Relaxed structures: MgHg2ZnS4

Films of MgHg2ZnS4 with (11-20) faces were cut to different thicknesses. Each has the bulk's composition, and bare surfaces. The in-plane lattice was held at the bulk's, and all atoms relaxed.

MgHg2ZnS4 (R3m), relaxed in HSE06:
{"group": "R3m", "cell": {"a": 4.052, "c": 39.761}, "sites": [["Hg", "3a", 0, 0, 0.2497], ["Hg", "3a", 0, 0, 0.7522], ["Mg", "3a", 0, 0, 0.9993], ["S", "3a", 0, 0, 0.0608], ["S", "3a", 0, 0, 0.3136], ["S", "3a", 0, 0, 0.5586], ["S", "3a", 0, 0, 0.8162], ["Zn", "3a", 0, 0, 0.4996]]}

The (11-20) surface of MgHg2ZnS4 (R3m), 4.0 Å film, relaxed in HSE06:
16
Lattice="13.4622 0.0004 0 -1.2199 6.9117 0 0 0 15.0103" pbc="T T F"
S 11.103 3.709 6.227
S 0.765 0.711 6.268
S 3.25 6.58 6.314
S 6.82 5.14 6.756
Zn 5.29 6.811 7.111
Hg 9.292 2.66 7.187
Hg 2.763 1.52 7.289
Mg 12.747 2.246 7.437
Mg 12.137 5.702 7.573
Hg 2.153 4.975 7.722
Hg 8.682 6.115 7.823
Zn 5.9 3.355 7.899
S 7.43 1.685 8.254
S 3.86 3.124 8.696
S 0.155 4.167 8.742
S 11.713 0.253 8.783

The (11-20) surface of MgHg2ZnS4 (R3m), 4.0 Å film, relaxed in PBEsol:
16
Lattice="13.3574 0.0008 0 -1.2102 6.8568 0 0 0 15.0103" pbc="T T F"
S 0.77 0.698 6.245
S 10.995 3.695 6.229
S 3.232 6.54 6.317
S 6.749 5.091 6.722
Zn 5.253 6.758 7.13
Hg 9.228 2.623 7.239
Hg 2.746 1.509 7.292
Mg 12.652 2.231 7.426
Mg 12.047 5.66 7.584
Hg 2.141 4.937 7.718
Hg 8.622 6.051 7.772
Zn 5.859 3.329 7.88
S 7.354 1.662 8.288
S 3.837 3.112 8.694
S 11.6 0.267 8.781
S 0.165 4.126 8.766

The (11-20) surface of MgHg2ZnS4 (R3m), 4.0 Å film, relaxed in r2SCAN:
16
Lattice="13.4819 0.011 0 -1.2163 6.891 0 0 0 15.0103" pbc="T T F"
S 11.108 3.705 6.242
S 0.791 0.698 6.276
S 3.284 6.596 6.299
S 6.818 5.111 6.744
Zn 5.307 6.778 7.12
Hg 9.306 2.641 7.219
Hg 2.747 1.566 7.33
Mg 12.767 2.239 7.429
Mg 12.159 5.685 7.581
Hg 2.138 5.011 7.68
Hg 8.698 6.087 7.791
Zn 5.915 3.332 7.89
S 7.426 1.665 8.267
S 3.893 3.151 8.711
S 0.183 4.144 8.735
S 11.716 0.259 8.769

The (11-20) surface of MgHg2ZnS4 (R3m), 6.0 Å film, relaxed in HSE06:
24
Lattice="13.4622 0.0004 0 -1.2199 6.9117 0 0 0 17.0206" pbc="T T F"
S 10.516 3.064 6.274
S 3.298 6.512 6.292
S 0.526 1.372 6.423
S 6.537 4.85 6.529
Hg 2.931 1.394 6.745
Mg 12.818 3.405 6.8
Hg 8.952 4.865 6.766
Zn 5.446 6.804 6.989
Mg 0.024 0.159 8.51
S 7.341 1.497 8.51
Hg 10.02 1.907 8.51
S 3.82 3.067 8.51
Zn 6.093 3.606 8.51
S 0.079 4.944 8.51
Hg 2.707 5.333 8.51
S 9.886 6.54 8.51
Zn 5.446 6.804 10.032
Mg 12.818 3.405 10.221
Hg 2.931 1.394 10.276
Hg 8.952 4.865 10.254
S 6.537 4.85 10.492
S 0.526 1.372 10.598
S 10.516 3.064 10.747
S 3.298 6.512 10.728

The (11-20) surface of MgHg2ZnS4 (R3m), 6.0 Å film, relaxed in PBEsol:
24
Lattice="13.3574 0.0008 0 -1.2102 6.8568 0 0 0 17.0206" pbc="T T F"
S 10.412 3.024 6.259
S 3.286 6.462 6.289
S 0.52 1.336 6.399
S 6.462 4.802 6.542
Hg 2.909 1.385 6.792
Mg 12.715 3.373 6.811
Hg 8.87 4.821 6.814
Zn 5.397 6.738 7.045
Mg 0.041 0.168 8.51
S 7.29 1.502 8.51
Hg 9.953 1.932 8.51
S 3.805 3.058 8.51
Zn 6.058 3.58 8.51
S 0.11 4.91 8.51
Hg 2.711 5.33 8.51
S 9.805 6.5 8.51
Zn 5.397 6.738 9.976
Hg 2.909 1.385 10.229
Mg 12.715 3.373 10.21
Hg 8.87 4.821 10.207
S 6.462 4.802 10.479
S 0.52 1.336 10.621
S 3.286 6.462 10.732
S 10.412 3.024 10.762

The (11-20) surface of MgHg2ZnS4 (R3m), 6.0 Å film, relaxed in r2SCAN:
24
Lattice="13.4819 0.011 0 -1.2163 6.891 0 0 0 17.0206" pbc="T T F"
S 10.545 3.066 6.255
S 3.338 6.505 6.277
S 0.512 1.367 6.421
S 6.521 4.844 6.543
Hg 2.919 1.365 6.751
Mg 12.846 3.426 6.797
Hg 8.937 4.825 6.776
Zn 5.458 6.796 7.023
Mg 0.015 0.156 8.51
S 7.356 1.516 8.51
Hg 10.076 1.928 8.51
S 3.839 3.053 8.51
Zn 6.092 3.595 8.51
S 0.103 4.944 8.51
Hg 2.759 5.338 8.51
S 9.906 6.517 8.51
Zn 5.458 6.796 9.998
Mg 12.846 3.426 10.224
Hg 8.937 4.825 10.245
Hg 2.919 1.365 10.27
S 6.521 4.844 10.477
S 0.512 1.367 10.6
S 3.338 6.505 10.744
S 10.545 3.066 10.766

The (11-20) surface of MgHg2ZnS4 (R3m), 8.0 Å film, relaxed in HSE06:
32
Lattice="13.4622 0.0004 0 -1.2199 6.9117 0 0 0 19.031" pbc="T T F"
S 10.453 3.13 6.147
S 3.286 6.553 6.201
S 0.583 1.339 6.4
S 6.598 4.833 6.578
Hg 2.983 1.453 6.901
Mg 12.724 3.259 6.891
Hg 9.026 4.963 6.983
Zn 5.382 6.701 7.088
Hg 9.787 1.771 8.132
Hg 2.541 5.193 8.168
Mg 0.071 0.094 8.408
Zn 6.131 3.541 8.447
S 0.016 4.835 8.54
S 7.273 1.405 8.573
S 3.836 3.077 8.62
S 9.905 6.604 8.647
S 10.515 3.148 10.384
S 3.226 6.532 10.411
S 0.626 1.379 10.491
S 6.663 4.861 10.458
Zn 6.741 0.085 10.584
Mg -0.539 3.55 10.623
Hg 3.151 1.737 10.863
Hg 9.177 5.227 10.899
Zn 5.992 3.246 11.943
Hg 9.636 1.507 12.048
Hg 2.373 4.909 12.13
Mg 12.115 6.715 12.14
S 7.208 1.378 12.453
S -0.027 4.795 12.631
S 3.896 3.097 12.83
S 9.843 6.586 12.884

The (11-20) surface of MgHg2ZnS4 (R3m), 8.0 Å film, relaxed in PBEsol:
32
Lattice="13.3574 0.0008 0 -1.2102 6.8568 0 0 0 19.031" pbc="T T F"
S 10.345 3.103 6.136
S 3.279 6.511 6.206
S 0.582 1.301 6.372
S 6.53 4.791 6.611
Mg 12.611 3.208 6.923
Hg 2.955 1.438 6.951
Hg 8.949 4.916 7.048
Zn 5.331 6.639 7.146
Hg 9.703 1.781 8.141
Hg 2.539 5.178 8.178
Mg 0.089 0.088 8.4
Zn 6.091 3.519 8.472
S 7.209 1.404 8.591
S 3.819 3.06 8.64
S 0.038 4.786 8.555
S 9.825 6.568 8.679
S 10.43 3.139 10.352
S 6.604 4.832 10.44
S 3.214 6.488 10.391
S 0.643 1.358 10.476
Zn 6.696 0.091 10.559
Mg -0.516 3.516 10.631
Hg 3.144 1.749 10.853
Hg 9.098 5.209 10.89
Zn 5.936 3.211 11.885
Hg 9.554 1.487 11.983
Hg 2.35 4.866 12.08
Mg 12.005 6.636 12.108
S 7.135 1.363 12.42
S -0.023 4.729 12.659
S 3.884 3.083 12.825
S 9.739 6.531 12.895

The (11-20) surface of MgHg2ZnS4 (R3m), 8.0 Å film, relaxed in r2SCAN:
32
Lattice="13.4819 0.011 0 -1.2163 6.891 0 0 0 19.031" pbc="T T F"
S 10.463 3.147 6.115
S 3.321 6.56 6.176
S 0.587 1.323 6.404
S 6.599 4.822 6.607
Hg 2.988 1.456 6.945
Mg 12.733 3.25 6.883
Hg 9.034 4.96 7.041
Zn 5.383 6.678 7.115
Hg 9.788 1.765 8.081
Hg 2.556 5.169 8.112
Mg 0.081 0.087 8.417
Zn 6.142 3.535 8.465
S 0.028 4.81 8.531
S 7.276 1.408 8.573
S 3.863 3.077 8.658
S 9.934 6.61 8.686
S 10.542 3.164 10.345
S 3.255 6.522 10.373
S 0.637 1.364 10.5
S 6.668 4.853 10.458
Zn 6.75 0.089 10.566
Mg -0.528 3.532 10.614
Hg 3.164 1.723 10.919
Hg 9.18 5.211 10.95
Zn 5.991 3.232 11.916
Hg 9.642 1.514 11.99
Hg 2.38 4.901 12.086
Mg 12.125 6.696 12.148
S 7.207 1.377 12.424
S -0.021 4.769 12.627
S 3.929 3.115 12.855
S 9.855 6.593 12.916

The (11-20) surface of MgHg2ZnS4 (R3m), 10.1 Å film, relaxed in HSE06:
40
Lattice="13.4622 0.0004 0 -1.2199 6.9117 0 0 0 21.0413" pbc="T T F"
S 10.472 3.023 6.184
S 3.319 6.505 6.232
S 0.522 1.32 6.402
S 6.521 4.819 6.611
Hg 2.921 1.339 6.741
Hg 8.94 4.809 6.795
Mg 12.745 3.296 6.861
Zn 5.403 6.748 7.12
Hg 9.87 1.83 8.346
Hg 2.606 5.253 8.331
S 3.82 3.043 8.449
S 9.883 6.533 8.437
Mg 0.038 0.091 8.453
Zn 6.106 3.551 8.541
S 0.04 4.866 8.503
S 7.296 1.434 8.609
Zn 6.764 0.097 10.521
S 0.556 1.359 10.521
Hg 3.084 1.768 10.521
S 10.517 3.1 10.521
Mg -0.528 3.575 10.521
S 6.606 4.828 10.521
Hg 9.131 5.267 10.521
S 3.236 6.515 10.521
S 7.296 1.434 12.432
Zn 6.106 3.551 12.5
S 0.04 4.866 12.538
Mg 0.038 0.091 12.588
S 3.82 3.043 12.593
S 9.883 6.533 12.604
Hg 9.87 1.83 12.695
Hg 2.606 5.253 12.71
Zn 5.403 6.748 13.922
Mg 12.745 3.296 14.18
Hg 8.94 4.809 14.247
Hg 2.921 1.339 14.3
S 6.521 4.819 14.431
S 0.522 1.32 14.639
S 3.319 6.505 14.809
S 10.472 3.023 14.858

The (11-20) surface of MgHg2ZnS4 (R3m), 10.1 Å film, relaxed in PBEsol:
40
Lattice="13.3574 0.0008 0 -1.2102 6.8568 0 0 0 21.0413" pbc="T T F"
S 10.363 2.981 6.178
S 3.319 6.463 6.246
S 0.517 1.282 6.381
S 6.444 4.774 6.655
Hg 2.896 1.322 6.802
Mg 12.633 3.251 6.889
Hg 8.856 4.753 6.863
Zn 5.354 6.687 7.199
Hg 2.615 5.232 8.338
Hg 9.792 1.839 8.359
Mg 0.05 0.09 8.451
S 3.802 3.021 8.472
S 0.07 4.828 8.506
S 9.798 6.489 8.453
S 7.238 1.437 8.643
Zn 6.062 3.524 8.572
Zn 6.718 0.101 10.521
S 0.548 1.344 10.521
Hg 3.05 1.751 10.521
S 10.429 3.086 10.521
Mg -0.509 3.561 10.521
S 6.538 4.794 10.521
Hg 9.041 5.237 10.521
S 3.225 6.468 10.521
S 7.238 1.437 12.398
Zn 6.062 3.524 12.47
S 0.07 4.828 12.536
Mg 0.05 0.09 12.59
S 3.802 3.021 12.569
S 9.798 6.489 12.588
Hg 9.792 1.839 12.683
Hg 2.615 5.232 12.703
Zn 5.354 6.687 13.842
Hg 2.896 1.322 14.24
Mg 12.633 3.251 14.153
Hg 8.856 4.753 14.178
S 6.444 4.774 14.386
S 0.517 1.282 14.66
S 3.319 6.463 14.795
S 10.363 2.981 14.863

The (11-20) surface of MgHg2ZnS4 (R3m), 10.1 Å film, relaxed in r2SCAN:
40
Lattice="13.4819 0.011 0 -1.2163 6.891 0 0 0 21.0413" pbc="T T F"
S 10.505 3.014 6.166
S 3.374 6.495 6.223
S 0.505 1.318 6.403
S 6.502 4.816 6.645
Hg 2.902 1.277 6.73
Hg 8.919 4.742 6.798
Mg 12.77 3.32 6.866
Zn 5.418 6.748 7.17
Hg 2.661 5.243 8.338
Hg 9.913 1.838 8.358
S 3.841 3.016 8.438
S 9.903 6.504 8.425
Mg 0.029 0.091 8.458
S 0.067 4.87 8.504
S 7.312 1.454 8.628
Zn 6.103 3.543 8.562
Zn 6.773 0.119 10.521
S 0.537 1.363 10.521
Hg 3.061 1.787 10.521
S 10.545 3.124 10.521
Mg -0.517 3.589 10.521
S 6.587 4.825 10.521
Hg 9.105 5.285 10.521
S 3.264 6.519 10.521
S 7.312 1.454 12.413
Zn 6.103 3.543 12.479
S 0.067 4.87 12.537
Mg 0.029 0.091 12.583
S 3.841 3.016 12.603
S 9.903 6.504 12.616
Hg 9.913 1.838 12.683
Hg 2.661 5.243 12.704
Zn 5.418 6.748 13.872
Mg 12.77 3.32 14.175
Hg 8.919 4.742 14.243
Hg 2.902 1.277 14.311
S 6.502 4.816 14.396
S 0.505 1.318 14.638
S 3.374 6.495 14.819
S 10.505 3.014 14.875
